Relaxed structures: Sn

Films of Sn with (110) faces were cut to different thicknesses. Hydrogen caps every broken bond. The in-plane lattice was held at the bulk's, and all atoms relaxed.

The (110) surface of Sn (Fd-3m), 4.6 Å film, hydrogen-capped, relaxed in PBEsol (GPAW):
8
Lattice="4.6122 0 0 0 6.5226 0 0 0 18.1638" pbc="T T F"
H 2.306 2.287 6.562
H 0 5.866 6.562
Sn 2.306 3.287 7.973
Sn 0 4.866 7.973
Sn 0 0.026 10.191
Sn 2.306 1.605 10.191
H 2.306 2.605 11.602
H 0 5.549 11.602

The (110) surface of Sn (Fd-3m), 6.9 Å film, hydrogen-capped, relaxed in PBEsol (GPAW):
10
Lattice="4.6122 0 0 0 6.5226 0 0 0 20.4699" pbc="T T F"
H 2.306 2.282 6.568
H 0 5.871 6.568
Sn 2.306 3.283 7.98
Sn 0 4.87 7.98
Sn 0 0.005 10.235
Sn 2.306 1.625 10.235
Sn 2.306 3.283 12.49
Sn 0 4.87 12.49
H 2.306 2.282 13.902
H 0 5.871 13.902

The (110) surface of Sn (Fd-3m), 9.2 Å film, hydrogen-capped, relaxed in PBEsol (GPAW):
12
Lattice="4.6122 0 0 0 6.5226 0 0 0 22.7759" pbc="T T F"
H 2.306 2.284 6.567
H 0 5.87 6.567
Sn 2.306 3.283 7.982
Sn 0 4.87 7.982
Sn 0 0.003 10.245
Sn 2.306 1.628 10.245
Sn 2.306 3.264 12.531
Sn 0 4.889 12.531
Sn 0 0.022 14.794
Sn 2.306 1.609 14.794
H 2.306 2.608 16.209
H 0 5.545 16.209

The (110) surface of Sn (Fd-3m), 11.5 Å film, hydrogen-capped, relaxed in PBEsol (GPAW):
14
Lattice="4.6122 0 0 0 6.5226 0 0 0 25.082" pbc="T T F"
H 2.306 2.281 6.569
H 0 5.872 6.569
Sn 2.306 3.283 7.982
Sn 0 4.87 7.982
Sn 0 0.003 10.248
Sn 2.306 1.628 10.248
Sn 2.306 3.262 12.541
Sn 0 4.891 12.541
Sn 0 0.003 14.834
Sn 2.306 1.628 14.834
Sn 2.306 3.283 17.1
Sn 0 4.87 17.1
H 2.306 2.281 18.513
H 0 5.872 18.513
